Relaxed structures: TiW2AlC2

In TiW2AlC2, every Ti atom was replaced by V, Zr, Hf or Ta. Each began in the structure of TiW2AlC2, and the atoms and the lattice relaxed within its symmetry.

VW2AlC2 (P63/mmc), relaxed in PBEsol (VASP):
{"group": "P6_3/mmc", "cell": {"a": 2.95, "c": 18.565}, "sites": [["Al", "2b", 0, 0, 0.25], ["C", "4f", "1/3", "2/3", 0.5649], ["V", "2a", 0, 0, 0], ["W", "4f", "1/3", "2/3", 0.1306]]}

ZrW2AlC2 (P63/mmc), relaxed in PBEsol (VASP):
{"group": "P6_3/mmc", "cell": {"a": 3.067, "c": 19.003}, "sites": [["Al", "2b", 0, 0, 0.25], ["C", "4f", "1/3", "2/3", 0.5758], ["W", "4f", "1/3", "2/3", 0.1373], ["Zr", "2a", 0, 0, 0]]}

HfW2AlC2 (P63/mmc), relaxed in PBEsol (VASP):
{"group": "P6_3/mmc", "cell": {"a": 3.05, "c": 18.968}, "sites": [["Al", "2b", 0, 0, 0.25], ["C", "4f", "1/3", "2/3", 0.5739], ["Hf", "2a", 0, 0, 0], ["W", "4f", "1/3", "2/3", 0.1368]]}

TaW2AlC2 (P63/mmc), relaxed in PBEsol (VASP):
{"group": "P6_3/mmc", "cell": {"a": 3.041, "c": 18.727}, "sites": [["Al", "2b", 0, 0, 0.25], ["C", "4f", "1/3", "2/3", 0.5708], ["Ta", "2a", 0, 0, 0], ["W", "4f", "1/3", "2/3", 0.1335]]}

ZrW2AlC2 (P63/mmc), held on the lattice of TiW2AlC2, relaxed in r2SCAN (VASP):
{"group": "P6_3/mmc", "cell": {"a": 2.982, "c": 18.855}, "sites": [["Al", "2b", 0, 0, 0.25], ["C", "4f", "1/3", "2/3", 0.5762], ["W", "4f", "1/3", "2/3", 0.1394], ["Zr", "2a", 0, 0, 0]]}

ZrW2AlC2 (P63/mmc), held on the lattice of TiW2AlC2, relaxed in PBEsol (VASP):
{"group": "P6_3/mmc", "cell": {"a": 2.969, "c": 18.761}, "sites": [["Al", "2b", 0, 0, 0.25], ["C", "4f", "1/3", "2/3", 0.5761], ["W", "4f", "1/3", "2/3", 0.1391], ["Zr", "2a", 0, 0, 0]]}
